Relaxed structures: LiTaO3

The amount of Te in LiTaO3 was varied, by putting it in place of one Ta atom in cells of 70, 40 and 20 atoms. In each cell the atoms and the lattice relaxed.

Te substituting for Ta in LiTaO3 (R3c), 7.14% Te, spin-polarized, relaxed in r2SCAN (our DFT code):
{"group": "R3", "cell": {"a": 13.602, "c": 13.823}, "sites": [["Li", "3a", 0, 0, 0.0001], ["Li", "3a", 0, 0, 0.4965], ["Li", "9b", 0.0477, 0.8083, 0.6641], ["Li", "9b", 0.0478, 0.8099, 0.1641], ["Li", "9b", 0.1401, 0.4267, 0.4972], ["Li", "9b", 0.1427, 0.429, 0.9972], ["O", "9b", 0.0092, 0.3238, 0.7114], ["O", "9b", 0.0168, 0.6817, 0.5452], ["O", "9b", 0.033, 0.479, 0.5448], ["O", "9b", 0.0334, 0.1385, 0.7104], ["O", "9b", 0.0452, 0.4582, 0.8784], ["O", "9b", 0.0571, 0.1332, 0.3781], ["O", "9b", 0.0578, 0.1621, 0.0453], ["O", "9b", 0.065, 0.4909, 0.2108], ["O", "9b", 0.1237, 0.7523, 0.045], ["O", "9b", 0.1329, 0.0973, 0.8806], ["O", "9b", 0.1405, 0.0776, 0.2117], ["O", "9b", 0.1518, 0.7521, 0.7122], ["O", "9b", 0.1528, 0.7805, 0.3779], ["O", "9b", 0.1602, 0.1101, 0.5442], ["Ta", "3a", 0, 0, 0.2802], ["Ta", "9b", 0.0485, 0.8088, 0.9477], ["Ta", "9b", 0.0485, 0.81, 0.4474], ["Ta", "9b", 0.1428, 0.4285, 0.78], ["Ta", "9b", 0.1437, 0.4289, 0.2802], ["Te", "3a", 0, 0, 0.7819]]}

Te substituting for Ta in LiTaO3 (R3c), 7.14% Te, spin-polarized, relaxed in PBEsol (our DFT code):
{"group": "R3", "cell": {"a": 13.613, "c": 13.788}, "sites": [["Li", "3a", 0, 0, 0.5035], ["Li", "3a", 0, 0, 0.9983], ["Li", "9b", 0.0465, 0.24, 0.1693], ["Li", "9b", 0.0469, 0.2374, 0.6692], ["Li", "9b", 0.1415, 0.7146, 0.002], ["Li", "9b", 0.1432, 0.7144, 0.5019], ["O", "9b", 0.002, 0.6512, 0.7885], ["O", "9b", 0.0185, 0.3427, 0.9557], ["O", "9b", 0.0353, 0.9032, 0.1197], ["O", "9b", 0.0377, 0.5813, 0.2887], ["O", "9b", 0.0385, 0.5525, 0.9559], ["O", "9b", 0.0502, 0.8896, 0.4561], ["O", "9b", 0.0632, 0.9227, 0.7888], ["O", "9b", 0.0672, 0.5814, 0.6218], ["O", "9b", 0.1244, 0.3786, 0.4551], ["O", "9b", 0.1329, 0.0574, 0.6223], ["O", "9b", 0.1404, 0.0336, 0.2893], ["O", "9b", 0.1458, 0.366, 0.7889], ["O", "9b", 0.1577, 0.3987, 0.1232], ["O", "9b", 0.1625, 0.0581, 0.9549], ["Ta", "3a", 0, 0, 0.7195], ["Ta", "9b", 0.0473, 0.2382, 0.8862], ["Ta", "9b", 0.048, 0.2376, 0.3858], ["Ta", "9b", 0.1422, 0.7153, 0.7184], ["Ta", "9b", 0.1435, 0.7153, 0.2187], ["Te", "3a", 0, 0, 0.2169]]}

Te substituting for Ta in LiTaO3 (R3c), 7.14% Te, spin-polarized, relaxed in r2SCAN+D3(BJ) (our DFT code):
{"group": "R3", "cell": {"a": 13.539, "c": 13.779}, "sites": [["Li", "3a", 0, 0, 0.5039], ["Li", "3a", 0, 0, 0], ["Li", "9b", 0.0468, 0.2399, 0.17], ["Li", "9b", 0.047, 0.2376, 0.6698], ["Li", "9b", 0.1416, 0.7143, 0.003], ["Li", "9b", 0.1432, 0.7144, 0.5028], ["O", "9b", 0.0013, 0.6522, 0.788], ["O", "9b", 0.0176, 0.3427, 0.9552], ["O", "9b", 0.0363, 0.9033, 0.1194], ["O", "9b", 0.0382, 0.5802, 0.2883], ["O", "9b", 0.0398, 0.5538, 0.9553], ["O", "9b", 0.0495, 0.8905, 0.4556], ["O", "9b", 0.0623, 0.9213, 0.7883], ["O", "9b", 0.0655, 0.5811, 0.6212], ["O", "9b", 0.126, 0.379, 0.4549], ["O", "9b", 0.1334, 0.0562, 0.6218], ["O", "9b", 0.1396, 0.0342, 0.2892], ["O", "9b", 0.145, 0.3668, 0.7885], ["O", "9b", 0.1571, 0.3973, 0.1224], ["O", "9b", 0.161, 0.0577, 0.9546], ["Ta", "3a", 0, 0, 0.7197], ["Ta", "9b", 0.0476, 0.2382, 0.8865], ["Ta", "9b", 0.048, 0.2377, 0.3863], ["Ta", "9b", 0.1422, 0.7152, 0.7189], ["Ta", "9b", 0.1433, 0.7152, 0.2192], ["Te", "3a", 0, 0, 0.2178]]}

Te substituting for Ta in LiTaO3 (R3c), 7.14% Te, spin-polarized, relaxed in HSE06 (our DFT code):
{"group": "R3", "cell": {"a": 13.604, "c": 13.807}, "sites": [["Li", "3a", 0, 0, 0.0007], ["Li", "3a", 0, 0, 0.4971], ["Li", "9b", 0.0477, 0.8098, 0.1645], ["Li", "9b", 0.0477, 0.8086, 0.6649], ["Li", "9b", 0.1402, 0.4266, 0.4981], ["Li", "9b", 0.1427, 0.429, 0.9977], ["O", "9b", 0.0098, 0.3531, 0.3779], ["O", "9b", 0.0177, 0.6822, 0.545], ["O", "9b", 0.0324, 0.1371, 0.71], ["O", "9b", 0.0325, 0.4794, 0.5446], ["O", "9b", 0.0448, 0.4573, 0.8782], ["O", "9b", 0.0578, 0.133, 0.3779], ["O", "9b", 0.0578, 0.1629, 0.045], ["O", "9b", 0.066, 0.4915, 0.2106], ["O", "9b", 0.1228, 0.7516, 0.0447], ["O", "9b", 0.1325, 0.0979, 0.8802], ["O", "9b", 0.14, 0.0767, 0.2114], ["O", "9b", 0.1524, 0.7518, 0.7121], ["O", "9b", 0.153, 0.7815, 0.3778], ["O", "9b", 0.1612, 0.1106, 0.5439], ["Ta", "3a", 0, 0, 0.2804], ["Ta", "9b", 0.0484, 0.8088, 0.9477], ["Ta", "9b", 0.0485, 0.81, 0.4475], ["Ta", "9b", 0.1429, 0.4285, 0.7802], ["Ta", "9b", 0.1436, 0.4288, 0.2804], ["Te", "3a", 0, 0, 0.782]]}

Te substituting for Ta in LiTaO3 (R3c), 12.5% Te, spin-polarized, relaxed in r2SCAN (our DFT code):
{"group": "R3", "cell": {"a": 10.288, "c": 13.832}, "sites": [["Li", "3a", 0, 0, 0.0017], ["Li", "3a", 0, 0, 0.4971], ["Li", "9b", 0.0021, 0.4998, 0.9972], ["Li", "9b", 0.1682, 0.8308, 0.8309], ["O", "9b", 0.0196, 0.8456, 0.7102], ["O", "9b", 0.0226, 0.6703, 0.2101], ["O", "9b", 0.0237, 0.3519, 0.7118], ["O", "9b", 0.0252, 0.1722, 0.2115], ["O", "9b", 0.1483, 0.6718, 0.7115], ["O", "9b", 0.1491, 0.4766, 0.2115], ["O", "9b", 0.1615, 0.1425, 0.3777], ["O", "9b", 0.164, 0.0144, 0.8795], ["Ta", "3a", 0, 0, 0.2805], ["Ta", "9b", 0, 0.5004, 0.78], ["Ta", "9b", 0.0035, 0.5022, 0.2812], ["Te", "3a", 0, 0, 0.7842]]}

Te substituting for Ta in LiTaO3 (R3c), 12.5% Te, spin-polarized, relaxed in PBEsol (our DFT code):
{"group": "R3", "cell": {"a": 10.297, "c": 13.803}, "sites": [["Li", "3a", 0, 0, 0.0026], ["Li", "3a", 0, 0, 0.4976], ["Li", "9b", 0.0024, 0.4998, 0.9976], ["Li", "9b", 0.1684, 0.8304, 0.8313], ["O", "9b", 0.0196, 0.8446, 0.7098], ["O", "9b", 0.0229, 0.6702, 0.2096], ["O", "9b", 0.0245, 0.3526, 0.7115], ["O", "9b", 0.0259, 0.1723, 0.2113], ["O", "9b", 0.148, 0.6718, 0.7111], ["O", "9b", 0.1485, 0.4759, 0.2112], ["O", "9b", 0.1613, 0.1418, 0.3775], ["O", "9b", 0.1639, 0.0143, 0.8794], ["Ta", "3a", 0, 0, 0.281], ["Ta", "9b", 0.0033, 0.5022, 0.2817], ["Ta", "9b", 0.1662, 0.8328, 0.1139], ["Te", "3a", 0, 0, 0.7847]]}

Te substituting for Ta in LiTaO3 (R3c), 12.5% Te, spin-polarized, relaxed in r2SCAN+D3(BJ) (our DFT code):
{"group": "R3", "cell": {"a": 10.24, "c": 13.789}, "sites": [["Li", "3a", 0, 0, 0.0013], ["Li", "3a", 0, 0, 0.4968], ["Li", "9b", 0.0021, 0.4998, 0.9968], ["Li", "9b", 0.1682, 0.8308, 0.8305], ["O", "9b", 0.0186, 0.8444, 0.7104], ["O", "9b", 0.0215, 0.6707, 0.2103], ["O", "9b", 0.0227, 0.3506, 0.7119], ["O", "9b", 0.0241, 0.1725, 0.2116], ["O", "9b", 0.1497, 0.6721, 0.7116], ["O", "9b", 0.1505, 0.4777, 0.2116], ["O", "9b", 0.1612, 0.1436, 0.3778], ["O", "9b", 0.1636, 0.0132, 0.8795], ["Ta", "3a", 0, 0, 0.2805], ["Ta", "9b", 0.0034, 0.5022, 0.2813], ["Ta", "9b", 0.1662, 0.8329, 0.1135], ["Te", "3a", 0, 0, 0.7843]]}

Te substituting for Ta in LiTaO3 (R3c), 25% Te, spin-polarized, relaxed in r2SCAN (our DFT code) (doubtful):
20
Lattice="-5.1508 0 0 -2.5754 -4.4608 0 -2.5754 -1.4869 9.2638" pbc="T T T"
O -5.841 -4.527 0.6
O -3.46 -2.795 0.6
O -6.151 -1.599 0.6
Te -5.151 -2.974 1.583
Li -2.575 -1.487 2.259
O -4.237 -4.321 2.972
O -6.775 -3.092 2.972
O -4.441 -1.508 2.972
Ta -7.726 -4.461 3.917
Li -5.151 -2.974 4.636
O -6.162 -4.629 5.267
O -3.212 -3.022 5.267
O -6.079 -1.271 5.267
Ta -2.575 -1.487 6.214
Li -7.726 -4.461 6.907
O -4.516 -4.503 7.559
O -6.793 -2.759 7.559
O -4.144 -1.659 7.559
Ta -5.151 -2.974 8.511
Li -2.575 -1.487 9.207

Te substituting for Ta in LiTaO3 (R3c), 25% Te, spin-polarized, relaxed in PBEsol (our DFT code) (doubtful):
20
Lattice="-5.1571 0 0 -2.5785 -4.4662 0 -2.5785 -1.4887 9.2204" pbc="T T T"
O -5.858 -4.543 0.592
O -3.451 -2.802 0.592
O -6.162 -1.587 0.592
Te -5.157 -2.977 1.6
Li -2.579 -1.489 2.251
O -4.236 -4.323 2.935
O -6.783 -3.102 2.935
O -4.452 -1.507 2.935
Ta -7.736 -4.466 3.911
Li -5.157 -2.977 4.668
O -6.172 -4.641 5.227
O -3.209 -3.024 5.227
O -6.091 -1.267 5.227
Ta -2.579 -1.489 6.203
Li -7.736 -4.466 6.895
O -4.528 -4.507 7.511
O -6.796 -2.757 7.511
O -4.147 -1.668 7.511
Ta -5.157 -2.977 8.497
Li -2.579 -1.489 9.177

Te substituting for Ta in LiTaO3 (R3c), 25% Te, spin-polarized, relaxed in r2SCAN+D3(BJ) (our DFT code):
20
Lattice="-5.1269 0 0 -2.5634 -4.44 0 -2.5634 -1.48 9.2303" pbc="T T T"
O -5.826 -4.511 0.603
O -3.434 -2.79 0.603
O -6.121 -1.579 0.603
Te -5.127 -2.96 1.582
Li -2.563 -1.48 2.238
O -4.225 -4.305 2.96
O -6.742 -3.068 2.96
O -4.413 -1.507 2.96
Ta -7.69 -4.44 3.904
Li -5.127 -2.96 4.613
O -6.129 -4.596 5.248
O -3.209 -3.01 5.248
O -6.043 -1.274 5.248
Ta -2.563 -1.48 6.194
Li -7.69 -4.44 6.879
O -4.481 -4.485 7.534
O -6.771 -2.757 7.534
O -4.129 -1.638 7.534
Ta -5.127 -2.96 8.484
Li -2.563 -1.48 9.168

Te substituting for Ta in LiTaO3 (R3c), 25% Te, spin-polarized, relaxed in rMS-RPBEl (VASP):
20
Lattice="-5.2188 0 0 -2.6094 -4.5196 0 -2.6094 -1.5065 9.3637" pbc="T T T"
O -5.903 -4.589 0.615
O -3.512 -2.818 0.615
O -6.242 -1.632 0.615
Te -5.219 -3.013 1.59
Li -2.609 -1.507 2.264
O -4.278 -4.365 3.021
O -6.86 -3.152 3.021
O -4.519 -1.522 3.021
Ta -7.828 -4.52 3.951
Li -5.219 -3.013 4.664
O -6.254 -4.719 5.334
O -3.224 -3.057 5.334
O -6.178 -1.263 5.334
Ta -2.609 -1.507 6.271
Li -7.828 -4.52 6.95
O -4.605 -4.557 7.647
O -6.863 -2.773 7.647
O -4.189 -1.71 7.647
Ta -5.219 -3.013 8.589
Li -2.609 -1.507 9.292
